Relaxed structures: CoPtNi2

Films of CoPtNi2 with (100) faces were cut to different thicknesses. Each has the bulk's composition, and bare surfaces. The in-plane lattice was held at the bulk's, and all atoms relaxed.

The (100) surface of CoPtNi2 (I-4m2), 3.6 Å film, spin-polarized, relaxed in r2SCAN:
8
Lattice="7.2406 0 0 0 3.6351 0 0 0 14.7971" pbc="T T F"
Pt 1.816 0 6.459
Ni 5.417 0 6.631
Co 3.655 1.818 6.551
Ni 7.214 1.818 6.583
Co 0.035 0 8.246
Ni 3.594 0 8.214
Ni 1.796 1.818 8.166
Pt 5.436 1.818 8.338

The (100) surface of CoPtNi2 (I-4m2), 3.6 Å film, spin-polarized, relaxed in PBEsol:
8
Lattice="7.2246 0 0 0 3.5957 0 0 0 14.7971" pbc="T T F"
Pt 1.854 0 6.446
Ni 5.366 0 6.638
Ni 7.199 1.798 6.558
Co 3.642 1.798 6.671
Co 0.03 0 8.126
Ni 3.587 0 8.239
Ni 1.754 1.798 8.159
Pt 5.466 1.798 8.352

The (100) surface of CoPtNi2 (I-4m2), 5.4 Å film, spin-polarized, relaxed in r2SCAN:
12
Lattice="7.2406 0 0 0 3.6351 0 0 0 16.5942" pbc="T T F"
Pt 1.806 0 6.486
Co 3.624 1.818 6.511
Ni 5.439 0 6.562
Ni 7.237 1.818 6.579
Co 0.004 0 8.297
Ni 3.604 0 8.297
Ni 1.819 1.818 8.297
Pt 5.424 1.818 8.297
Ni 5.439 0 10.033
Ni 7.237 1.818 10.015
Pt 1.806 0 10.109
Co 3.624 1.818 10.083

The (100) surface of CoPtNi2 (I-4m2), 5.4 Å film, spin-polarized, relaxed in PBEsol:
12
Lattice="7.2246 0 0 0 3.5957 0 0 0 16.5942" pbc="T T F"
Pt 1.82 0 6.501
Ni 5.391 0 6.564
Ni 0.009 1.798 6.587
Co 3.612 1.798 6.563
Co 0.001 0 8.297
Ni 3.609 0 8.297
Ni 1.826 1.798 8.297
Pt 5.413 1.798 8.297
Ni 5.391 0 10.031
Ni 0.009 1.798 10.007
Co 3.612 1.798 10.031
Pt 1.82 0 10.093

The (100) surface of CoPtNi2 (I-4m2), 7.2 Å film, spin-polarized, relaxed in r2SCAN:
16
Lattice="7.2406 0 0 0 3.6351 0 0 0 18.3914" pbc="T T F"
Pt 1.816 0 6.472
Co 3.626 1.818 6.493
Ni 5.428 0 6.556
Ni 7.24 1.818 6.556
Co 0.007 0 8.234
Ni 3.612 0 8.267
Ni 1.805 1.818 8.265
Pt 5.428 1.818 8.285
Pt 1.807 0 10.107
Ni 5.426 0 10.126
Ni 7.232 1.818 10.125
Co 3.627 1.818 10.157
Ni 3.619 0 11.835
Ni 1.808 1.818 11.835
Co 0.006 0 11.898
Pt 5.437 1.818 11.919

The (100) surface of CoPtNi2 (I-4m2), 7.2 Å film, spin-polarized, relaxed in PBEsol:
16
Lattice="7.2246 0 0 0 3.5957 0 0 0 18.3914" pbc="T T F"
Pt 1.839 0 6.486
Ni 5.368 0 6.57
Ni 0 1.798 6.581
Co 3.616 1.798 6.59
Co 0.005 0 8.215
Ni 3.611 0 8.291
Ni 1.82 1.798 8.273
Pt 5.414 1.798 8.306
Pt 1.801 0 10.085
Ni 5.432 0 10.118
Ni 7.223 1.798 10.1
Co 3.618 1.798 10.177
Co 0.004 0 11.801
Ni 3.613 0 11.811
Ni 1.756 1.798 11.821
Pt 5.451 1.798 11.905

The (100) surface of CoPtNi2 (I-4m2), 9.0 Å film, spin-polarized, relaxed in r2SCAN:
20
Lattice="7.2406 0 0 0 3.6351 0 0 0 20.1885" pbc="T T F"
Pt 1.822 0 6.46
Ni 5.424 0 6.539
Ni 0.002 1.818 6.539
Co 3.628 1.818 6.482
Co 0.006 0 8.215
Ni 3.612 0 8.262
Ni 1.805 1.818 8.261
Pt 5.434 1.818 8.265
Pt 1.799 0 10.094
Ni 5.424 0 10.094
Co 3.622 1.818 10.094
Ni 7.234 1.818 10.094
Ni 3.612 0 11.927
Ni 1.805 1.818 11.927
Pt 5.434 1.818 11.923
Co 0.006 0 11.973
Ni 5.424 0 13.65
Ni 0.002 1.818 13.65
Pt 1.822 0 13.728
Co 3.628 1.818 13.706

The (100) surface of CoPtNi2 (I-4m2), 9.0 Å film, spin-polarized, relaxed in PBEsol:
20
Lattice="7.2246 0 0 0 3.5957 0 0 0 20.1885" pbc="T T F"
Pt 1.835 0 6.49
Ni 5.372 0 6.565
Ni 0.005 1.798 6.573
Co 3.615 1.798 6.586
Co 0.005 0 8.237
Ni 3.611 0 8.293
Ni 1.807 1.798 8.277
Pt 5.424 1.798 8.296
Pt 1.794 0 10.094
Ni 5.431 0 10.094
Ni 0.003 1.798 10.094
Co 3.608 1.798 10.094
Ni 3.611 0 11.896
Ni 1.807 1.798 11.911
Pt 5.424 1.798 11.892
Co 0.005 0 11.951
Ni 5.372 0 13.624
Ni 0.005 1.798 13.615
Co 3.615 1.798 13.602
Pt 1.835 0 13.699
